Computed properties of Pb4Cd2Se3STe2 (Cm)

This crystal was modelled from Pb2SnSe2Te (P3m1; itself made from PbSe by substitution) by replacing Sn by Cd, then replacing 25% of the Se by S in an ordered pattern.

The geometry is from r2SCAN (our DFT code, 500 eV cutoff) under symmetry constraints. Single-point runs followed with the hybrid HSE06 (VASP). Values from PBEsol (our DFT code) follow a separate relaxation.

Computing times, on virtual CPUs of a shared AMD EPYC server
Method | k-points | One run
r2SCAN (our DFT code) | 6×6×6 | 3.7 min on 2 CPUs
PBEsol (our DFT code) | 6×6×6 | 2.3 min on 2 CPUs
HSE06 (VASP) | 3×3×3 | not given
One run is the wall time to compute the 12-atom cell from scratch, at fixed geometry with those k-points, plus any analysis of its bands, orbitals and charges, which differs between methods.

Spin-orbit coupling is left out of the properties listed below, though the crystal holds Pb and Te. The formation energy's elemental references include the S8 molecule.

Monoclinic, Cm (No. 8), with a = 22.441 Å, b = 4.314 Å, c = 7.474 Å, β = 109.4°
S 2a (0.4235, 0, 0.758)
Se 2a (0.9253, 0, 0.257), 2a (0.2558, 0, 0.257), 2a (0.7552, 0, 0.754)
Cd 2a (0.9887, 0, 0.981), 2a (0.4908, 0, 0.499)
Te 2a (0.5740, 0, 0.239), 2a (0.0727, 0, 0.742)
Pb 2a (0.8392, 0, 0.511), 2a (0.3377, 0, 0.998), 2a (0.1676, 0, 0.497), 2a (0.6696, 0, 0.007)

Property | r2SCAN | HSE06 | PBEsol
Band gap (eV) | 0.57 | 0.79 | 0.23
Formation energy (eV/atom) | −0.586 | n/a | −0.443
Volume per atom (Å³) | 28.43 | n/a | 27.36
Bulk modulus (GPa) | n/a | n/a | 56
Harmonic-mean electron mass (m_e) | 0.220 | n/a | n/a

In r2SCAN the gap is indirect; the valence edge is mainly Se p, Te p and Pb s; the conduction edge is mainly Pb p and Cd s.

At 0 K, r2SCAN finds no imaginary vibration at the zone centre. Its r2SCAN energy of mixing from Pb2CdSe2Te and Pb2CdS2Te in the P3m1 structure is +4 meV/atom.